Relaxed structures: LiTaO3

In LiTaO3 at 3 GPa, every Li atom was replaced by Na or K. Each began in the structure of LiTaO3, and the atoms and the lattice relaxed at 3 GPa within its symmetry.

NaTaO3 (Pnma), at 3 GPa, relaxed in HSE06:
{"group": "Pnma", "cell": {"a": 5.114, "b": 10.387, "c": 4.693}, "sites": [["Na", "4a", 0, 0, 0], ["O", "4c", 0.1632, 0.75, 0.2139], ["O", "8d", 0.2277, 0.6295, 0.7236], ["Ta", "4c", 0.0275, 0.25, 0.4361]]}

NaTaO3 (Pnma), at 3 GPa, relaxed in r2SCAN:
{"group": "Pnma", "cell": {"a": 5.122, "b": 10.306, "c": 4.676}, "sites": [["Na", "4a", 0, 0, 0], ["O", "4c", 0.1457, 0.75, 0.2059], ["O", "8d", 0.2219, 0.6282, 0.7167], ["Ta", "4c", 0.0353, 0.25, 0.4361]]}

KTaO3 (Pnma), at 3 GPa, relaxed in HSE06:
{"group": "Pnma", "cell": {"a": 5.149, "b": 12.207, "c": 4.673}, "sites": [["K", "4a", 0, 0, 0], ["O", "4c", 0.1711, 0.75, 0.2182], ["O", "8d", 0.2297, 0.6471, 0.726], ["Ta", "4c", 0.0242, 0.25, 0.4338]]}

KTaO3 (Pnma), at 3 GPa, relaxed in PBEsol:
{"group": "Pnma", "cell": {"a": 5.141, "b": 12.131, "c": 4.62}, "sites": [["K", "4a", 0, 0, 0], ["O", "4c", 0.1466, 0.75, 0.2062], ["O", "8d", 0.2212, 0.6457, 0.7148], ["Ta", "4c", 0.0393, 0.25, 0.4328]]}

KTaO3 (Pnma), at 3 GPa, relaxed in r2SCAN:
{"group": "Pnma", "cell": {"a": 5.153, "b": 12.217, "c": 4.626}, "sites": [["K", "4a", 0, 0, 0], ["O", "4c", 0.144, 0.75, 0.2055], ["O", "8d", 0.2205, 0.6466, 0.7148], ["Ta", "4c", 0.0373, 0.25, 0.4334]]}
